Relaxed structures: Ga6N5Sb

One point defect at a time was put into Ga6N5Sb: N vacancy (site 5 of 5); Ga vacancy (site 4 of 6). The perfect cell has 24 atoms. Its lattice was held, and the atoms relaxed.

Ga6N5Sb (Pm), relaxed in r2SCAN+SOC:
{"group": "Pm", "cell": {"a": 5.909, "b": 3.3, "c": 8.404, "beta": 90.47}, "sites": [["Ga", "1a", 0.3424, 0, 0.6783], ["Ga", "1a", 0.666, 0, 0.3324], ["Ga", "1a", 0.9413, 0, 0.9485], ["Ga", "1b", 0.1644, 0.5, 0.3936], ["Ga", "1b", 0.5519, 0.5, 0.9843], ["Ga", "1b", 0.8219, 0.5, 0.6514], ["N", "1a", 0.3411, 0, 0.4453], ["N", "1a", 0.6715, 0, 0.0792], ["N", "1a", 0.9913, 0, 0.7215], ["N", "1b", 0.513, 0.5, 0.7492], ["N", "1b", 0.821, 0.5, 0.419], ["Sb", "1b", 0.1743, 0.5, 0.0972]]}

A neutral N vacancy (site 5 of 5) in Ga6N5Sb (Pm), 24-atom cell, relaxed in r2SCAN:
23
Lattice="0 6.6001 0 5.9084 3.3 0.0244 -0.0345 -3.3 -8.4003" pbc="T T T"
N 1.936 -0.003 -7.89
N 1.936 3.303 -7.89
Sb 4.879 4.95 -7.536
Sb 4.829 1.65 -7.339
Ga 2.071 -0.164 -5.636
Ga 2.071 3.464 -5.636
Ga 4.993 4.95 -5.049
N 1.101 1.65 -4.902
Ga 4.974 1.65 -4.786
N 3.915 3.338 -4.624
N 3.915 6.562 -4.624
Ga 1.047 1.65 -2.954
Ga 0.777 4.95 -2.993
Ga 3.814 3.347 -2.693
Ga 3.814 6.553 -2.693
N 5.876 3.385 -2.242
N 2.751 4.95 -2.157
N 5.876 6.516 -2.242
N 2.877 1.65 -2.141
Ga 0.321 0.081 -0.413
Ga 0.321 3.219 -0.413
Ga 2.715 1.65 -0.192
Ga 2.672 4.95 -0.191

A neutral N vacancy (site 5 of 5) in Ga6N5Sb (Pm), 24-atom cell, relaxed in PBEsol:
23
Lattice="0 6.5182 0 5.9169 3.2591 0.0202 -0.0285 -3.2591 -8.4473" pbc="T T T"
N 1.918 -0.006 -7.935
N 1.918 3.265 -7.935
Sb 4.871 4.889 -7.564
Sb 4.801 1.63 -7.364
Ga 2.084 -0.161 -5.676
Ga 2.084 3.42 -5.676
Ga 5.024 4.889 -5.073
N 1.12 1.63 -4.932
Ga 5.034 1.63 -4.815
N 3.942 3.291 -4.65
N 3.942 6.486 -4.65
Ga 1.058 1.63 -2.976
Ga 0.815 4.889 -2.994
Ga 3.834 3.3 -2.716
Ga 3.834 6.477 -2.716
N 5.883 3.338 -2.263
N 5.883 6.439 -2.263
N 2.884 1.63 -2.154
N 2.762 4.889 -2.173
Ga 0.296 0.093 -0.42
Ga 0.296 3.166 -0.42
Ga 2.709 1.63 -0.204
Ga 2.652 4.889 -0.207

A neutral N vacancy (site 5 of 5) in Ga6N5Sb (Pm), 24-atom cell, relaxed in r2SCAN+SOC:
23
Lattice="0 6.5991 0 5.9091 3.2995 0.0242 -0.0344 -3.2995 -8.4042" pbc="T T T"
N 1.937 -0.003 -7.894
N 1.937 3.303 -7.894
Sb 4.88 4.949 -7.54
Sb 4.83 1.65 -7.342
Ga 2.072 -0.164 -5.639
Ga 2.072 3.463 -5.639
Ga 4.994 4.949 -5.053
N 1.101 1.65 -4.904
Ga 4.975 1.65 -4.789
N 3.916 3.338 -4.626
N 3.916 6.561 -4.626
Ga 1.046 1.65 -2.956
Ga 0.776 4.949 -2.992
Ga 3.814 3.346 -2.695
Ga 3.814 6.552 -2.695
N 5.876 3.384 -2.242
N 2.752 4.949 -2.158
N 5.876 6.515 -2.242
N 2.877 1.65 -2.142
Ga 0.32 0.082 -0.413
Ga 0.32 3.218 -0.413
Ga 2.715 1.65 -0.193
Ga 2.673 4.949 -0.192

A neutral Ga vacancy (site 4 of 6) in Ga6N5Sb (Pm), 24-atom cell, relaxed in r2SCAN:
23
Lattice="0 6.6001 0 5.9084 3.3 0.0244 -0.0345 -3.3 -8.4003" pbc="T T T"
N 1.885 0 -8.021
N 1.885 3.3 -7.799
Sb 4.813 1.669 -7.484
Sb 4.813 4.931 -7.484
Ga 1.936 3.3 -5.51
Ga 4.947 1.617 -4.989
Ga 4.947 4.983 -4.989
N 0.955 1.802 -4.808
N 0.955 4.798 -4.808
N 3.897 3.3 -4.639
N 4.065 6.6 -4.547
Ga 1.072 1.651 -2.95
Ga 1.072 4.95 -2.95
Ga 3.851 3.3 -2.694
Ga 3.882 6.6 -2.698
N 0.047 0 -2.325
N 0.021 3.3 -2.314
N 2.892 1.631 -2.121
N 2.892 4.969 -2.121
Ga 0.312 0 -0.45
Ga 0.32 3.3 -0.504
Ga 2.641 1.659 -0.176
Ga 2.641 4.941 -0.176

A neutral Ga vacancy (site 4 of 6) in Ga6N5Sb (Pm), 24-atom cell, relaxed in PBEsol:
23
Lattice="0 6.5182 0 5.9169 3.2591 0.0202 -0.0285 -3.2591 -8.4473" pbc="T T T"
N 1.87 0 -8.047
N 1.888 3.259 -7.839
Sb 4.816 1.646 -7.514
Sb 4.816 4.872 -7.514
Ga 1.954 3.259 -5.551
Ga 4.972 1.597 -5.011
Ga 4.972 4.922 -5.011
N 0.971 1.766 -4.836
N 0.971 4.752 -4.836
N 3.91 3.259 -4.668
N 4.058 6.518 -4.578
Ga 1.08 1.633 -2.97
Ga 1.08 4.886 -2.97
Ga 3.865 3.259 -2.714
Ga 3.893 6.518 -2.722
N 0.044 0 -2.342
N 0.017 3.259 -2.336
N 2.897 1.612 -2.133
N 2.897 4.906 -2.133
Ga 0.311 0 -0.463
Ga 0.314 3.259 -0.52
Ga 2.644 1.641 -0.187
Ga 2.644 4.878 -0.187

A neutral Ga vacancy (site 4 of 6) in Ga6N5Sb (Pm), 24-atom cell, relaxed in r2SCAN+SOC:
23
Lattice="0 6.5991 0 5.9091 3.2995 0.0242 -0.0344 -3.2995 -8.4042" pbc="T T T"
N 1.887 0 -8.025
N 1.885 3.3 -7.806
Sb 4.812 1.673 -7.486
Sb 4.812 4.926 -7.486
Ga 1.937 3.3 -5.51
Ga 4.948 1.616 -4.99
Ga 4.948 4.983 -4.99
N 0.955 1.802 -4.809
N 0.955 4.797 -4.809
N 3.898 3.3 -4.641
N 4.064 6.599 -4.551
Ga 1.072 1.65 -2.95
Ga 1.072 4.949 -2.95
Ga 3.851 3.3 -2.695
Ga 3.882 6.599 -2.701
N 0.046 0 -2.324
N 0.021 3.3 -2.314
N 2.893 1.631 -2.123
N 2.893 4.968 -2.123
Ga 0.324 3.3 -0.505
Ga 0.31 0 -0.449
Ga 2.642 1.659 -0.178
Ga 2.642 4.94 -0.178
